Relaxed structures: Cd3Hg3Se2Te4

In Cd3Hg3Se2Te4, every Hg atom was replaced by Be, Mg or Pb. Each began in the structure of Cd3Hg3Se2Te4, and the atoms and the lattice relaxed within its symmetry.

Cd3Hg3Se2Te4 (Cm), relaxed in PBEsol (GPAW):
{"group": "Cm", "cell": {"a": 16.651, "b": 4.498, "c": 10.709, "beta": 105.64}, "sites": [["Cd", "2a", 0.0659, 0, 0.6136], ["Cd", "2a", 0.1101, 0, 0.2017], ["Cd", "2a", 0.2139, 0.5, 0.9382], ["Hg", "2a", 0.2757, 0.5, 0.5652], ["Hg", "2a", 0.3887, 0, 0.2857], ["Hg", "2a", 0.4452, 0, 0.8955], ["Se", "2a", 0.0974, 0.5, 0.0656], ["Se", "2a", 0.1521, 0.5, 0.6837], ["Te", "2a", 0.2583, 0, 0.4033], ["Te", "2a", 0.3149, 0, 0.0147], ["Te", "2a", 0.4358, 0.5, 0.7367], ["Te", "2a", 0.4919, 0.5, 0.346]]}

Cd3Be3Se2Te4 (Cm), relaxed in PBEsol (GPAW):
{"group": "Cm", "cell": {"a": 15.542, "b": 4.131, "c": 9.953, "beta": 105.44}, "sites": [["Be", "2a", 0.2814, 0.5, 0.563], ["Be", "2a", 0.385, 0, 0.2849], ["Be", "2a", 0.4457, 0, 0.8982], ["Cd", "2a", 0.0593, 0, 0.6181], ["Cd", "2a", 0.1086, 0, 0.2109], ["Cd", "2a", 0.2185, 0.5, 0.9319], ["Se", "2a", 0.0826, 0.5, 0.0401], ["Se", "2a", 0.1676, 0.5, 0.661], ["Te", "2a", 0.2726, 0, 0.4176], ["Te", "2a", 0.334, 0, 0.0325], ["Te", "2a", 0.4236, 0.5, 0.7526], ["Te", "2a", 0.4709, 0.5, 0.3391]]}

Cd3Be3Se2Te4 (Cm), relaxed in r2SCAN (VASP):
{"group": "Cm", "cell": {"a": 15.717, "b": 4.173, "c": 10.057, "beta": 105.35}, "sites": [["Be", "2a", 0.281, 0.5, 0.5639], ["Be", "2a", 0.3852, 0, 0.2848], ["Be", "2a", 0.4459, 0, 0.899], ["Cd", "2a", 0.0595, 0, 0.618], ["Cd", "2a", 0.1089, 0, 0.2105], ["Cd", "2a", 0.2184, 0.5, 0.9319], ["Se", "2a", 0.0818, 0.5, 0.0389], ["Se", "2a", 0.1682, 0.5, 0.6609], ["Te", "2a", 0.273, 0, 0.4177], ["Te", "2a", 0.334, 0, 0.0328], ["Te", "2a", 0.4234, 0.5, 0.7526], ["Te", "2a", 0.4709, 0.5, 0.339]]}

Cd3Mg3Se2Te4 (Cm), relaxed in HSE06 (VASP):
{"group": "Cm", "cell": {"a": 16.612, "b": 4.509, "c": 10.701, "beta": 105.47}, "sites": [["Cd", "2a", 0.0621, 0, 0.6132], ["Cd", "2a", 0.1113, 0, 0.2068], ["Cd", "2a", 0.2159, 0.5, 0.9369], ["Mg", "2a", 0.2722, 0.5, 0.566], ["Mg", "2a", 0.3867, 0, 0.2807], ["Mg", "2a", 0.4526, 0, 0.8978], ["Se", "2a", 0.0965, 0.5, 0.0636], ["Se", "2a", 0.1532, 0.5, 0.6795], ["Te", "2a", 0.2617, 0, 0.4085], ["Te", "2a", 0.3194, 0, 0.0133], ["Te", "2a", 0.4323, 0.5, 0.7406], ["Te", "2a", 0.4862, 0.5, 0.343]]}

Cd3Mg3Se2Te4 (Cm), relaxed in r2SCAN (VASP):
{"group": "Cm", "cell": {"a": 16.604, "b": 4.511, "c": 10.695, "beta": 105.55}, "sites": [["Cd", "2a", 0.0622, 0, 0.6132], ["Cd", "2a", 0.1115, 0, 0.2069], ["Cd", "2a", 0.2154, 0.5, 0.9367], ["Mg", "2a", 0.2723, 0.5, 0.5662], ["Mg", "2a", 0.3867, 0, 0.2806], ["Mg", "2a", 0.4525, 0, 0.898], ["Se", "2a", 0.0964, 0.5, 0.0638], ["Se", "2a", 0.1532, 0.5, 0.6791], ["Te", "2a", 0.262, 0, 0.4089], ["Te", "2a", 0.319, 0, 0.0129], ["Te", "2a", 0.4326, 0.5, 0.741], ["Te", "2a", 0.4863, 0.5, 0.3427]]}

Cd3Pb3Se2Te4 (Cm), relaxed in PBEsol (GPAW):
{"group": "Cm", "cell": {"a": 20.458, "b": 4.467, "c": 9.046, "beta": 112.61}, "sites": [["Cd", "2a", 0.0656, 0, 0.5668], ["Cd", "2a", 0.119, 0, 0.2422], ["Cd", "2a", 0.2015, 0.5, 0.9552], ["Pb", "2a", 0.2875, 0.5, 0.6789], ["Pb", "2a", 0.3983, 0, 0.3453], ["Pb", "2a", 0.4557, 0, 0.9137], ["Se", "2a", 0.1044, 0.5, 0.0749], ["Se", "2a", 0.1386, 0.5, 0.6342], ["Te", "2a", 0.2601, 0, 0.4396], ["Te", "2a", 0.2909, 0, 0.9988], ["Te", "2a", 0.4527, 0.5, 0.6739], ["Te", "2a", 0.4757, 0.5, 0.2265]]}

Cd3Pb3Se2Te4 (Cm), relaxed in r2SCAN (VASP):
{"group": "Cm", "cell": {"a": 20.722, "b": 4.512, "c": 9.486, "beta": 111.87}, "sites": [["Cd", "2a", 0.0634, 0, 0.5784], ["Cd", "2a", 0.12, 0, 0.2322], ["Cd", "2a", 0.2033, 0.5, 0.9521], ["Pb", "2a", 0.2806, 0.5, 0.6613], ["Pb", "2a", 0.3954, 0, 0.3244], ["Pb", "2a", 0.46, 0, 0.9142], ["Se", "2a", 0.1066, 0.5, 0.0712], ["Se", "2a", 0.1363, 0.5, 0.6466], ["Te", "2a", 0.2571, 0, 0.4345], ["Te", "2a", 0.2927, 0, 0.9956], ["Te", "2a", 0.4519, 0.5, 0.688], ["Te", "2a", 0.4827, 0.5, 0.2515]]}

Cd3Pb3Se2Te4 (Cm), held on the lattice of Cd3Hg3Se2Te4, relaxed in HSE06 (VASP):
{"group": "Cm", "cell": {"a": 16.817, "b": 4.545, "c": 10.829, "beta": 105.57}, "sites": [["Cd", "2a", 0.0904, 0, 0.5151], ["Cd", "2a", 0.1252, 0, 0.2308], ["Cd", "2a", 0.1564, 0.5, 0.8882], ["Pb", "2a", 0.2913, 0.5, 0.6719], ["Pb", "2a", 0.3308, 0, 0.2121], ["Pb", "2a", 0.4708, 0, 0.9939], ["Se", "2a", 0.1084, 0.5, 0.6338], ["Se", "2a", 0.1728, 0.5, 0.1393], ["Te", "2a", 0.0004, 0, 0.8267], ["Te", "2a", 0.2623, 0, 0.4645], ["Te", "2a", 0.2755, 0, 0.899], ["Te", "2a", 0.4658, 0.5, 0.2747]]}

Cd3Pb3Se2Te4 (Cm), held on the lattice of Cd3Hg3Se2Te4, relaxed in PBEsol (GPAW):
{"group": "Cm", "cell": {"a": 16.65, "b": 4.498, "c": 10.71, "beta": 105.64}, "sites": [["Cd", "2a", 0.0973, 0, 0.5086], ["Cd", "2a", 0.1275, 0, 0.2331], ["Cd", "2a", 0.1476, 0.5, 0.8846], ["Pb", "2a", 0.2906, 0.5, 0.6799], ["Pb", "2a", 0.3294, 0, 0.2104], ["Pb", "2a", 0.4702, 0, 0.9999], ["Se", "2a", 0.1041, 0.5, 0.6292], ["Se", "2a", 0.1753, 0.5, 0.1398], ["Te", "2a", 0.0021, 0, 0.8276], ["Te", "2a", 0.2665, 0, 0.4677], ["Te", "2a", 0.2731, 0, 0.8985], ["Te", "2a", 0.4664, 0.5, 0.2707]]}

Cd3Pb3Se2Te4 (Cm), held on the lattice of Cd3Hg3Se2Te4, relaxed in r2SCAN (VASP):
{"group": "Cm", "cell": {"a": 16.834, "b": 4.548, "c": 10.822, "beta": 105.66}, "sites": [["Cd", "2a", 0.0942, 0, 0.5136], ["Cd", "2a", 0.1263, 0, 0.2324], ["Cd", "2a", 0.154, 0.5, 0.8865], ["Pb", "2a", 0.2914, 0.5, 0.6749], ["Pb", "2a", 0.3315, 0, 0.2126], ["Pb", "2a", 0.4701, 0, 0.9941], ["Se", "2a", 0.1058, 0.5, 0.6316], ["Se", "2a", 0.172, 0.5, 0.139], ["Te", "2a", 0.2652, 0, 0.4662], ["Te", "2a", 0.2743, 0, 0.8996], ["Te", "2a", 0.4663, 0.5, 0.2752], ["Te", "2a", 0.4989, 0.5, 0.8244]]}
